Computed properties of Rh3CuPd2 (P-62m)

Rh3CuPd2 was modelled from CoCu (P-6m2; itself made from Co by substitution) by replacing Co by Rh, then replacing 66.7% of the Cu by Pd in an ordered pattern.

We optimised the atoms and lattice with plane-wave PBE in Quantum ESPRESSO, keeping the symmetry. We then ran revPBE (GPAW) on the result. For comparison we relaxed it with the machine-learned potential PET-OMat-S.

Computing times, on virtual CPUs of a shared server
Method | k-points | One run
PBE (Quantum ESPRESSO) | 9×10×10 | 2.7 min on 8 CPUs
revPBE (GPAW) | 9×10×10 | not given
PET-OMat-S | n/a | under 1 s on 1 CPU
One run is the wall time to compute the 6-atom cell from scratch, at fixed geometry with those k-points, plus any analysis of its bands, orbitals and charges, which differs between methods.

The density of states is a broadened average over interpolated bands, and can be 20% or more from the value at the Fermi level itself. The spins were started parallel, and another order may lie lower.

The crystal is hexagonal, P-62m (No. 189), with a = 4.700 Å, c = 4.486 Å. Its sites are Rh 3g (0, 0.3278, 1/2); Pd 2c (1/3, 2/3, 0); Cu 1a (0, 0, 0).

At 0 K, PET-OMat-S finds no imaginary vibration in a supercell of 48 atoms. In PBE it is unstable against its elements.

Property | Method and value
Formation energy (eV/atom) | PBE gives 0.113, PET-OMat-S gives 0.093
Spin moment per atom (μB) | PBE gives 0.34, revPBE gives 0.29
Volume per atom (Å³) | PBE gives 14.31, PET-OMat-S gives 14.22
Bulk modulus (GPa) | PET-OMat-S gives 196
Density of states within 0.4 eV of E_F (states/eV per atom) | PBE gives 1.64, revPBE gives 1.66

It has no band gap in PBE, and the states at the Fermi level are mainly Rh d and Pd d.